Hf4Zr3Ti (Pmn21)

The starting structure is a calculated one from the Alexandria database (agm003555520).

Method
Our DFT code relaxed the cell in r2SCAN, with our DFT code's soft PAW datasets, plane waves to 500 eV, Gaussian smearing of 0.1 eV. That geometry also served for the hybrid HSE06 (our DFT code). A copy was also relaxed with PBEsol (our DFT code).

Computing times, on virtual CPUs of a shared AMD EPYC server
Method | k-points | One run
r2SCAN (our DFT code) | 3×5×5 | 92 s on 2 CPUs
r2SCAN (VASP) | 3×5×5 | not given
PBEsol (our DFT code) | 3×5×5 | 98 s on 1 CPU
MVS (VASP) | 3×5×5 | not given
r2SCAN+SOC (our DFT code) | 3×5×5 | 2.3 min on 4 CPUs
HSE06 (our DFT code) | 3×5×5 | 2.3 min on 8 CPUs
One run is the wall time to compute the 16-atom cell from scratch, at fixed geometry with those k-points, plus any analysis of its bands, orbitals and charges, which differs between methods.

HSE06 tends to make a metal's bands too wide and its moments too large, so a GGA is often nearer to measurement. The density of states is a broadened average over interpolated bands, and can be 20% or more from the value at the Fermi level itself.

Properties
Property | Method and value
Formation energy (eV/atom) | r2SCAN gives 0.021, PBEsol gives 0.018
Volume per atom (Å³) | r2SCAN gives 22.17, PBEsol gives 21.35
Bulk modulus (GPa) | PBEsol gives 108
Density of states within 0.4 eV of E_F (states/eV per atom) | r2SCAN gives 0.95, HSE06 gives 0.65, PBEsol gives 1.10

It has no band gap in r2SCAN, and the states at the Fermi level are mainly Hf d and Zr d. It has none in HSE06 either.

Stability
At 0 K, PBEsol finds no imaginary vibration at the zone centre. In r2SCAN it is unstable against its elements.

Structure
The crystal is orthorhombic (Pmn21). Its primitive cell in extended XYZ format, in Å:
16
Lattice="10.0654 0 0 0 -6.3753 0 0 0 -5.5278" pbc="T T T"
Ti 0 -4.026 -5.501
Ti 5.033 -2.349 -2.737
Zr 0 -2.403 -2.698
Zr 5.033 -3.972 -5.462
Zr 2.496 -2.398 -4.56
Zr 2.537 -3.977 -1.796
Zr 7.569 -2.398 -4.56
Zr 7.529 -3.977 -1.796
Hf 0 -0.777 -0.007
Hf 5.033 -5.598 -2.771
Hf 0 -5.573 -2.738
Hf 5.033 -0.803 -5.502
Hf 2.486 -5.579 -4.59
Hf 2.547 -0.796 -1.826
Hf 7.58 -5.579 -4.59
Hf 7.518 -0.796 -1.826